Relaxed structures: Y2ScGaN

One point defect at a time was put into Y2ScGaN: Ga-on-N antisite; Ga-on-Sc antisite; Ga vacancy. The perfect cell has 30 atoms. Its lattice was held, and the atoms relaxed.

Y2ScGaN (P4/mmm), relaxed in PBEsol:
{"group": "P4/mmm", "cell": {"a": 4.691, "c": 4.37}, "sites": [["Ga", "1c", 0.5, 0.5, 0], ["N", "1b", 0, 0, 0.5], ["Sc", "1a", 0, 0, 0], ["Y", "2e", 0, 0.5, 0.5]]}

Y2ScGaN (P4/mmm), relaxed in r2SCAN+D3(BJ):
{"group": "P4/mmm", "cell": {"a": 4.712, "c": 4.389}, "sites": [["Ga", "1c", 0.5, 0.5, 0], ["N", "1b", 0, 0, 0.5], ["Sc", "1a", 0, 0, 0], ["Y", "2e", 0, 0.5, 0.5]]}

A neutral Ga-on-N antisite in Y2ScGaN (P4/mmm), 30-atom cell, relaxed in r2SCAN:
30
Lattice="-4.7339 -4.7339 -4.4081 4.7339 -4.7339 4.4081 -4.7339 0 8.8162" pbc="T T T"
Ga -4.735 -4.737 -2.215
Ga -2.372 -7.101 -0.005
Ga -2.369 -2.386 -0.004
Sc -4.722 -5.238 0.19
Y -0.033 -2.527 1.86
Y -2.38 -4.762 2.232
Y -7.101 -4.736 2.201
N -0.001 -4.737 2.201
N -4.746 -4.729 2.281
Y 0.033 -6.947 2.543
Y -4.779 -7.111 2.553
Ga -2.367 -7.048 4.394
Sc -4.688 -4.376 4.415
Sc -0.046 -4.386 4.416
Ga -2.395 -2.37 4.408
Y -4.691 -7.092 6.249
Y -0.014 -7.115 6.33
Y -6.928 -4.767 6.594
N -4.662 -4.729 6.618
Y -2.368 -4.736 6.61
N -0.074 -4.74 6.596
Y 2.192 -4.708 6.609
Y -4.721 -2.355 6.89
Sc -4.747 -8.948 8.613
Ga -2.337 -7.099 8.807
Sc -4.694 -5.082 8.799
Sc -0.044 -5.091 8.8
Ga -2.367 -2.436 8.821
N 0.01 -4.742 10.937
Y -2.355 -4.712 10.983

A neutral Ga-on-N antisite in Y2ScGaN (P4/mmm), 30-atom cell, relaxed in PBEsol:
30
Lattice="-4.6909 -4.6909 -4.3699 4.6909 -4.6909 4.3699 -4.6909 0 8.7399" pbc="T T T"
Ga -4.692 -4.693 -2.19
Ga -2.347 -7.038 -0.005
Ga -2.346 -2.35 -0.005
Sc -4.687 -5.164 0.204
Y -0.034 -2.507 1.858
Y -7.037 -4.693 2.181
Y -2.36 -4.718 2.214
N -0.001 -4.693 2.18
N -4.701 -4.691 2.272
Y -4.733 -7.048 2.513
Y 0.033 -6.878 2.503
Ga -2.34 -7.009 4.356
Sc -4.656 -4.359 4.381
Sc -0.044 -4.364 4.375
Ga -2.371 -2.349 4.364
Y -4.651 -7.028 6.217
Y -0.013 -7.053 6.297
N -0.075 -4.698 6.537
Y 2.166 -4.671 6.545
Y -6.859 -4.715 6.552
N -4.618 -4.687 6.563
Y -2.346 -4.693 6.55
Y -4.679 -2.332 6.804
Sc -4.697 -8.91 8.526
Ga -2.321 -7.036 8.737
Sc -4.65 -5.021 8.725
Sc -0.036 -5.026 8.719
Ga -2.353 -2.38 8.744
N 0.008 -4.695 10.829
Y -2.333 -4.667 10.886

A neutral Ga-on-N antisite in Y2ScGaN (P4/mmm), 30-atom cell, relaxed in r2SCAN+D3(BJ):
30
Lattice="-4.712 -4.712 -4.3888 4.712 -4.712 4.3888 -4.712 0 8.7775" pbc="T T T"
Ga -4.713 -4.715 -2.205
Ga -2.36 -7.069 -0.005
Ga -2.358 -2.371 -0.004
Sc -4.701 -5.222 0.19
Y -0.035 -2.515 1.848
Y -7.069 -4.714 2.192
Y -2.369 -4.742 2.222
N -0.001 -4.715 2.191
N -4.723 -4.707 2.272
Y -4.758 -7.078 2.548
Y 0.036 -6.915 2.535
Ga -2.353 -7.017 4.375
Sc -0.044 -4.361 4.396
Sc -4.668 -4.348 4.396
Ga -2.384 -2.359 4.387
Y -4.668 -7.06 6.216
Y -0.013 -7.083 6.297
Y -6.896 -4.747 6.565
N -4.64 -4.707 6.59
Y -2.357 -4.714 6.58
N -0.074 -4.719 6.567
Y 2.182 -4.683 6.583
Y -4.701 -2.343 6.865
Sc -4.724 -8.899 8.575
Ga -2.327 -7.067 8.77
Sc -4.674 -5.065 8.761
Sc -0.043 -5.076 8.761
Ga -2.359 -2.421 8.782
Y -2.344 -4.688 10.935
N 0.01 -4.72 10.888

A neutral Ga-on-Sc antisite in Y2ScGaN (P4/mmm), 30-atom cell, relaxed in r2SCAN:
{"group": "C2/m", "cell": {"a": 12.937, "b": 9.468, "c": 10.007, "beta": 104.73}, "sites": [["Ga", "2a", 0, 0, 0], ["Ga", "4h", 0, 0.2506, 0.5], ["Ga", "8j", 0.1762, 0.2623, 0.1715], ["N", "4i", 0.0813, 0.5, 0.8343], ["N", "4i", 0.0883, 0, 0.8151], ["N", "4i", 0.2498, 0.5, 0.5082], ["Sc", "2b", 0, 0.5, 0], ["Sc", "4i", 0.1486, 0.5, 0.6553], ["Sc", "4i", 0.1494, 0, 0.6457], ["Y", "4f", 0.25, 0.25, 0.5], ["Y", "4i", 0.0926, 0.5, 0.3239], ["Y", "4i", 0.0951, 0, 0.305], ["Y", "4i", 0.2439, 0, 0.0051], ["Y", "8j", 0.0786, 0.2463, 0.8436]]}

A neutral Ga-on-Sc antisite in Y2ScGaN (P4/mmm), 30-atom cell, relaxed in PBEsol:
{"group": "C2/m", "cell": {"a": 12.822, "b": 9.382, "c": 9.919, "beta": 104.75}, "sites": [["Ga", "2a", 0, 0, 0], ["Ga", "4h", 0, 0.25, 0.5], ["Ga", "8j", 0.1748, 0.2612, 0.1704], ["N", "4i", 0.0823, 0.5, 0.8345], ["N", "4i", 0.0886, 0, 0.8167], ["N", "4i", 0.2498, 0, 0.4928], ["Sc", "2b", 0, 0.5, 0], ["Sc", "4i", 0.1491, 0.5, 0.6547], ["Sc", "4i", 0.1508, 0, 0.6465], ["Y", "4f", 0.25, 0.25, 0.5], ["Y", "4i", 0.0912, 0.5, 0.3247], ["Y", "4i", 0.0938, 0, 0.3079], ["Y", "4i", 0.2444, 0, 0.0054], ["Y", "8j", 0.0791, 0.247, 0.8423]]}

A neutral Ga-on-Sc antisite in Y2ScGaN (P4/mmm), 30-atom cell, relaxed in r2SCAN+D3(BJ):
{"group": "C2/m", "cell": {"a": 12.878, "b": 9.424, "c": 9.962, "beta": 104.74}, "sites": [["Ga", "2a", 0, 0, 0], ["Ga", "4h", 0, 0.2505, 0.5], ["Ga", "8j", 0.1763, 0.2622, 0.1714], ["N", "4i", 0.0815, 0.5, 0.8343], ["N", "4i", 0.0881, 0, 0.8155], ["N", "4i", 0.2499, 0.5, 0.5081], ["Sc", "2b", 0, 0.5, 0], ["Sc", "4i", 0.1482, 0.5, 0.6548], ["Sc", "4i", 0.1491, 0, 0.6455], ["Y", "4f", 0.25, 0.25, 0.5], ["Y", "4i", 0.0926, 0.5, 0.3237], ["Y", "4i", 0.0952, 0, 0.3049], ["Y", "4i", 0.2438, 0, 0.0053], ["Y", "8j", 0.0786, 0.2464, 0.8436]]}

A neutral Ga vacancy in Y2ScGaN (P4/mmm), 30-atom cell, relaxed in r2SCAN:
{"group": "C2/m", "cell": {"a": 12.937, "b": 9.468, "c": 10.007, "beta": 104.73}, "sites": [["Ga", "2d", 0, 0.5, 0.5], ["Ga", "4i", 0.1655, 0, 0.1701], ["Ga", "4i", 0.1747, 0.5, 0.1715], ["N", "4f", 0.25, 0.25, 0.5], ["N", "8j", 0.0823, 0.2503, 0.8328], ["Sc", "4g", 0, 0.2067, 0], ["Sc", "8j", 0.1658, 0.2993, 0.6651], ["Y", "4e", 0.25, 0.25, 0], ["Y", "4i", 0.0745, 0.5, 0.8701], ["Y", "4i", 0.0885, 0, 0.7986], ["Y", "4i", 0.2134, 0, 0.517], ["Y", "8j", 0.0881, 0.277, 0.3274]]}

A neutral Ga vacancy in Y2ScGaN (P4/mmm), 30-atom cell, relaxed in PBEsol:
{"group": "C2/m", "cell": {"a": 12.822, "b": 9.382, "c": 9.919, "beta": 104.75}, "sites": [["Ga", "2d", 0, 0.5, 0.5], ["Ga", "4i", 0.1651, 0, 0.1688], ["Ga", "4i", 0.1736, 0.5, 0.171], ["N", "4f", 0.25, 0.25, 0.5], ["N", "8j", 0.0825, 0.2501, 0.8321], ["Sc", "4g", 0, 0.209, 0], ["Sc", "8j", 0.1668, 0.298, 0.6659], ["Y", "4e", 0.25, 0.25, 0], ["Y", "4i", 0.0752, 0.5, 0.8671], ["Y", "4i", 0.0881, 0, 0.8], ["Y", "4i", 0.2155, 0, 0.5165], ["Y", "8j", 0.0874, 0.2748, 0.3282]]}

A neutral Ga vacancy in Y2ScGaN (P4/mmm), 30-atom cell, relaxed in r2SCAN+D3(BJ):
{"group": "C2/m", "cell": {"a": 12.878, "b": 9.424, "c": 9.962, "beta": 104.74}, "sites": [["Ga", "2d", 0, 0.5, 0.5], ["Ga", "4i", 0.1657, 0, 0.17], ["Ga", "4i", 0.1755, 0.5, 0.172], ["N", "4f", 0.25, 0.25, 0.5], ["N", "8j", 0.0821, 0.2502, 0.8327], ["Sc", "4g", 0, 0.2055, 0], ["Sc", "8j", 0.1656, 0.3002, 0.665], ["Y", "4e", 0.25, 0.25, 0], ["Y", "4i", 0.0745, 0.5, 0.8711], ["Y", "4i", 0.0877, 0, 0.797], ["Y", "4i", 0.2117, 0, 0.5162], ["Y", "8j", 0.0885, 0.2781, 0.3271]]}
